Relaxed structures: WAlC2

In WAlC2, one C atom in 18 (next to 1 Al and 3 W) was replaced by B, N or Si. All runs used one cell of 36 atoms, in which the atoms and the lattice relaxed.

WAlC2 (P3m1), relaxed in PBEsol (VASP):
{"group": "P3m1", "cell": {"a": 3.297, "c": 5.326}, "sites": [["Al", "1c", "2/3", "1/3", 0.1149], ["C", "1b", "1/3", "2/3", 0.997], ["C", "1c", "2/3", "1/3", 0.5036], ["W", "1b", "1/3", "2/3", 0.6345]]}

B substituting for C (next to 1 Al and 3 W) in WAlC2 (P3m1), 1 in 18, relaxed in r2SCAN (VASP):
{"group": "R3m", "cell": {"a": 9.986, "c": 15.885}, "sites": [["Al", "3a", 0, 0, 0.1843], ["Al", "3a", 0, 0, 0.5164], ["Al", "3a", 0, 0, 0.8611], ["Al", "18c", 0.0021, 0.3352, 0.184], ["B", "3a", 0, 0, 0.0464], ["C", "3a", 0, 0, 0.3879], ["C", "3a", 0, 0, 0.7252], ["C", "9b", 0.2204, 0.4409, 0.5572], ["C", "9b", 0.2206, 0.1103, 0.5558], ["C", "9b", 0.2209, 0.4418, 0.8883], ["C", "18c", 0.0039, 0.3288, 0.3872], ["W", "9b", 0.2156, 0.1078, 0.6773], ["W", "9b", 0.2163, 0.4327, 0.6778], ["W", "9b", 0.2221, 0.4442, 0.0108]]}

B substituting for C (next to 1 Al and 3 W) in WAlC2 (P3m1), 1 in 18, relaxed in PBEsol (VASP):
{"group": "R3m", "cell": {"a": 9.956, "c": 15.866}, "sites": [["Al", "3a", 0, 0, 0.1844], ["Al", "3a", 0, 0, 0.5163], ["Al", "3a", 0, 0, 0.862], ["Al", "18c", 0.0021, 0.3353, 0.1839], ["B", "3a", 0, 0, 0.0464], ["C", "3a", 0, 0, 0.3874], ["C", "3a", 0, 0, 0.7257], ["C", "9b", 0.2202, 0.4405, 0.5577], ["C", "9b", 0.2205, 0.1103, 0.5557], ["C", "9b", 0.2209, 0.4419, 0.8882], ["C", "18c", 0.0041, 0.3417, 0.0534], ["W", "9b", 0.2155, 0.1078, 0.6774], ["W", "9b", 0.2162, 0.4324, 0.6785], ["W", "9b", 0.2221, 0.1111, 0.3439]]}

N substituting for C (next to 1 Al and 3 W) in WAlC2 (P3m1), 1 in 18, relaxed in r2SCAN (VASP):
{"group": "R3m", "cell": {"a": 9.898, "c": 15.985}, "sites": [["Al", "3a", 0, 0, 0.1816], ["Al", "3a", 0, 0, 0.52], ["Al", "3a", 0, 0, 0.8505], ["Al", "18c", 0.0004, 0.3328, 0.1838], ["C", "3a", 0, 0, 0.053], ["C", "3a", 0, 0, 0.7204], ["C", "9b", 0.2215, 0.1107, 0.2227], ["C", "9b", 0.222, 0.4441, 0.5558], ["C", "9b", 0.2222, 0.4444, 0.2231], ["C", "18c", 0.0042, 0.335, 0.0543], ["N", "3a", 0, 0, 0.3963], ["W", "9b", 0.2169, 0.1085, 0.3441], ["W", "9b", 0.2211, 0.4422, 0.6767], ["W", "9b", 0.2219, 0.4438, 0.344]]}

N substituting for C (next to 1 Al and 3 W) in WAlC2 (P3m1), 1 in 18, relaxed in PBEsol (VASP):
{"group": "R3m", "cell": {"a": 9.858, "c": 16.005}, "sites": [["Al", "3a", 0, 0, 0.1867], ["Al", "3a", 0, 0, 0.5169], ["Al", "3a", 0, 0, 0.8483], ["Al", "18c", 0.0002, 0.3327, 0.8503], ["C", "3a", 0, 0, 0.387], ["C", "3a", 0, 0, 0.7198], ["C", "9b", 0.2215, 0.1107, 0.8897], ["C", "9b", 0.2221, 0.4441, 0.2228], ["C", "9b", 0.2221, 0.4441, 0.89], ["C", "18c", 0.0038, 0.3348, 0.7208], ["N", "3a", 0, 0, 0.0625], ["W", "9b", 0.2168, 0.1084, 0.0107], ["W", "9b", 0.2213, 0.4426, 0.3434], ["W", "9b", 0.2218, 0.4437, 0.0107]]}

Si substituting for C (next to 1 Al and 3 W) in WAlC2 (P3m1), 1 in 18, relaxed in r2SCAN (VASP):
{"group": "R3m", "cell": {"a": 10.021, "c": 16.213}, "sites": [["Al", "3a", 0, 0, 0.1911], ["Al", "3a", 0, 0, 0.5395], ["Al", "3a", 0, 0, 0.8487], ["Al", "18c", 0.0001, 0.3354, 0.1824], ["C", "3a", 0, 0, 0.0554], ["C", "3a", 0, 0, 0.7213], ["C", "9b", 0.2174, 0.4348, 0.2276], ["C", "9b", 0.2202, 0.1101, 0.8885], ["C", "9b", 0.2203, 0.4406, 0.8857], ["C", "18c", 0.0048, 0.327, 0.722], ["Si", "3a", 0, 0, 0.389], ["W", "9b", 0.2019, 0.4037, 0.003], ["W", "9b", 0.2129, 0.1064, 0.0078], ["W", "9b", 0.2209, 0.4419, 0.347]]}

Si substituting for C (next to 1 Al and 3 W) in WAlC2 (P3m1), 1 in 18, relaxed in PBEsol (VASP):
{"group": "R3m", "cell": {"a": 9.982, "c": 16.217}, "sites": [["Al", "3a", 0, 0, 0.2088], ["Al", "3a", 0, 0, 0.515], ["Al", "3a", 0, 0, 0.8576], ["Al", "18c", 0.0001, 0.3354, 0.8488], ["C", "3a", 0, 0, 0.3874], ["C", "3a", 0, 0, 0.7223], ["C", "9b", 0.217, 0.4341, 0.8943], ["C", "9b", 0.2203, 0.1101, 0.5549], ["C", "9b", 0.2203, 0.4407, 0.5527], ["C", "18c", 0.0053, 0.3445, 0.055], ["Si", "3a", 0, 0, 0.0571], ["W", "9b", 0.202, 0.404, 0.67], ["W", "9b", 0.2131, 0.1066, 0.6743], ["W", "9b", 0.2209, 0.4418, 0.0135]]}
